Trigonal HfMoPtS6 from first principles

HfMoPtS6 was built from HfTiPtS6 (P3m1; itself made from HfS2 by substitution) by replacing Ti by Mo.

We optimised the atoms and lattice with plane-wave r2SCAN+rVV10 in our DFT code, keeping the symmetry. We then ran the hybrid HSE06 (VASP) on the result. For comparison we relaxed it with rVV10 (our DFT code).

Computing times, on virtual CPUs of a shared AMD EPYC server
Method | k-points | One run
r2SCAN+rVV10 (our DFT code) | 11×11×2 | 66 s on 1 CPU
rVV10 (our DFT code) | 11×11×2 | 45 s on 1 CPU
r2SCAN+rVV10+SOC (our DFT code) | 11×11×2 | 91 s on 2 CPUs
HSE06 (VASP) | 10×10×2 | not given
HSE12 (VASP) | 6×6×1 | not given
PBEsol+DMFT (w2dynamics) | 12×12×2 | not given
One run is the wall time to compute the 9-atom cell from scratch, at fixed geometry with those k-points, plus any analysis of its bands, orbitals and charges, which differs between methods. HSE06 (VASP) takes its exact exchange from every second k-point along each axis. DMFT's k-points and times are for primitive cells, which can have fewer atoms, and one run covers its bands and all the iterations of its loop.

A machine-learned potential finds that this structure, once disturbed, distorts and gains at least 47 meV per atom. The formation energy's elemental references include the S8 molecule. HSE06 tends to make a metal's bands too wide and its moments too large, so a GGA is often nearer to measurement. The density of states is a broadened average over interpolated bands, and can be 20% or more from the value at the Fermi level itself.

The crystal is trigonal (P3m1). Its primitive cell in extended XYZ format, in Å:
9
Lattice="3.4835 0 0 -1.7418 3.0168 0 0 0 16.9059" pbc="T T T"
S 1.742 1.006 4.275
S 0 2.011 1.551
S 1.742 1.006 9.733
S 0 2.011 6.805
S 1.742 1.006 15.617
S 0 2.011 12.738
Mo 0 0 0.132
Hf 0 0 11.236
Pt 0 0 5.536

At 0 K, r2SCAN+rVV10 finds no imaginary vibration at the zone centre.

Formation energy (eV/atom): r2SCAN+rVV10 gives −1.002, rVV10 gives −0.908
Volume per atom (Å³): r2SCAN+rVV10 gives 19.74, rVV10 gives 20.26
Bulk modulus (GPa): rVV10 gives 47
Density of states at E_F (states/eV per atom): r2SCAN+rVV10 gives 0.17, HSE06 gives 0.10, rVV10 gives 0.21
Shear modulus (GPa): rVV10 gives 30

It has no band gap in r2SCAN+rVV10, and the states at the Fermi level are mainly Mo d. It has none in HSE06 either. Local-orbital LDA in the program SIESTA disagrees on the volume per atom, giving 18.07 Å³. BEEF-vdW in the program VASP disagrees on the volume per atom, giving 21.82 Å³. Dynamical mean-field theory (PBEsol+DMFT in w2dynamics; U = 3.2 eV and J = 0.53 eV on Mo d; a static U of 3 eV on S p) describes the paramagnet at 600 K. Such results depend on U and J, and some true Mott insulators stay metals. The paramagnet is a Fermi liquid. It has a mass enhancement of 1.3 and no large unscreened d moment.